Relaxed structures: CuBiSCl2

A uniaxial stress strained CuBiSCl2 along [100]. Positive strain is tensile. The atoms and the rest of the lattice relaxed, so that the only stress is the imposed one.

CuBiSCl2 (Cmcm), -2% uniaxial strain along [100], relaxed in PBE+D3(BJ) (GPAW):
{"group": "Cmcm", "cell": {"a": 3.934, "b": 12.704, "c": 8.484}, "sites": [["Bi", "4c", 0, 0.2919, 0.25], ["Cl", "8f", 0, 0.3526, 0.5639], ["Cu", "4a", 0, 0, 0], ["S", "4c", 0, 0.0636, 0.75]]}

CuBiSCl2 (Cmcm), -2% uniaxial strain along [100], relaxed in LDA (CP2K):
{"group": "Cmcm", "cell": {"a": 3.88, "b": 12.366, "c": 8.444}, "sites": [["Bi", "4c", 0, 0.2888, 0.25], ["Cl", "8f", 0, 0.3578, 0.5633], ["Cu", "4a", 0, 0, 0], ["S", "4c", 0, 0.0627, 0.75]]}

CuBiSCl2 (Cmcm), -1% uniaxial strain along [100], relaxed in PBE+D3(BJ) (GPAW):
{"group": "Cmcm", "cell": {"a": 3.974, "b": 12.624, "c": 8.472}, "sites": [["Bi", "4c", 0, 0.2913, 0.25], ["Cl", "8f", 0, 0.3528, 0.5639], ["Cu", "4a", 0, 0, 0], ["S", "4c", 0, 0.0644, 0.75]]}

CuBiSCl2 (Cmcm), -1% uniaxial strain along [100], relaxed in LDA (CP2K):
{"group": "Cmcm", "cell": {"a": 3.92, "b": 12.294, "c": 8.427}, "sites": [["Bi", "4c", 0, 0.2883, 0.25], ["Cl", "8f", 0, 0.3579, 0.5634], ["Cu", "4a", 0, 0, 0], ["S", "4c", 0, 0.0634, 0.75]]}

CuBiSCl2 (Cmcm), +1% uniaxial strain along [100], relaxed in PBE+D3(BJ) (GPAW):
{"group": "Cmcm", "cell": {"a": 4.054, "b": 12.47, "c": 8.445}, "sites": [["Bi", "4c", 0, 0.2902, 0.25], ["Cl", "8f", 0, 0.3532, 0.5638], ["Cu", "4a", 0, 0, 0], ["S", "4c", 0, 0.0659, 0.75]]}

CuBiSCl2 (Cmcm), +1% uniaxial strain along [100], relaxed in LDA (CP2K):
{"group": "Cmcm", "cell": {"a": 3.999, "b": 12.154, "c": 8.394}, "sites": [["Bi", "4c", 0, 0.2872, 0.25], ["Cl", "8f", 0, 0.3581, 0.5634], ["Cu", "4a", 0, 0, 0], ["S", "4c", 0, 0.0649, 0.75]]}

CuBiSCl2 (Cmcm), +2% uniaxial strain along [100], relaxed in PBE+D3(BJ) (GPAW):
{"group": "Cmcm", "cell": {"a": 4.094, "b": 12.392, "c": 8.431}, "sites": [["Bi", "4c", 0, 0.2897, 0.25], ["Cl", "8f", 0, 0.3534, 0.5637], ["Cu", "4a", 0, 0, 0], ["S", "4c", 0, 0.0666, 0.75]]}

CuBiSCl2 (Cmcm), +2% uniaxial strain along [100], relaxed in LDA (CP2K):
{"group": "Cmcm", "cell": {"a": 4.038, "b": 12.086, "c": 8.376}, "sites": [["Bi", "4c", 0, 0.2867, 0.25], ["Cl", "8f", 0, 0.3581, 0.5635], ["Cu", "4a", 0, 0, 0], ["S", "4c", 0, 0.0656, 0.75]]}

CuBiSCl2 (Cmcm), +2% uniaxial strain along [100], other dimensions held, relaxed in PBE+D3(BJ) (GPAW):
{"group": "Cmcm", "cell": {"a": 4.094, "b": 12.549, "c": 8.458}, "sites": [["Bi", "4c", 0, 0.2916, 0.25], ["Cl", "8f", 0, 0.3528, 0.5635], ["Cu", "4a", 0, 0, 0], ["S", "4c", 0, 0.0661, 0.75]]}

CuBiSCl2 (Cmcm), +2% uniaxial strain along [100], other dimensions held, relaxed in LDA (CP2K):
{"group": "Cmcm", "cell": {"a": 4.038, "b": 12.222, "c": 8.411}, "sites": [["Bi", "4c", 0, 0.2885, 0.25], ["Cl", "8f", 0, 0.3575, 0.5632], ["Cu", "4a", 0, 0, 0], ["S", "4c", 0, 0.065, 0.75]]}
